Relaxed structures: Cs2RbYF6

In Cs2RbYF6, every Y atom was replaced by In or Bi. Each began in the structure of Cs2RbYF6, and the atoms and the lattice relaxed within its symmetry.

Cs2RbYF6 (Fm-3m), unstable to distortion according to a learned potential, relaxed in PBE (VASP):
{"group": "Fm-3m", "cell": {"a": 9.798}, "sites": [["Cs", "8c", 0.25, 0.25, 0.25], ["F", "24e", 0, 0, 0.2228], ["Rb", "4b", 0, 0, 0.5], ["Y", "4a", 0, 0, 0]]}

Cs2RbInF6 (Fm-3m), unstable to distortion according to a learned potential, relaxed in PBE (VASP):
{"group": "Fm-3m", "cell": {"a": 9.637}, "sites": [["Cs", "8c", 0.25, 0.25, 0.25], ["F", "24e", 0, 0, 0.2194], ["In", "4a", 0, 0, 0], ["Rb", "4b", 0, 0, 0.5]]}

Cs2RbBiF6 (Fm-3m), unstable to distortion according to a learned potential, relaxed in PBE (VASP):
{"group": "Fm-3m", "cell": {"a": 9.975}, "sites": [["Bi", "4a", 0, 0, 0], ["Cs", "8c", 0.25, 0.25, 0.25], ["F", "24e", 0, 0, 0.2287], ["Rb", "4b", 0, 0, 0.5]]}

Cs2RbBiF6 (Fm-3m), held on the lattice of Cs2RbYF6, relaxed in PBE (VASP):
{"group": "Fm-3m", "cell": {"a": 9.798}, "sites": [["Bi", "4a", 0, 0, 0], ["Cs", "8c", 0.25, 0.25, 0.25], ["F", "24e", 0, 0, 0.2311], ["Rb", "4b", 0, 0, 0.5]]}
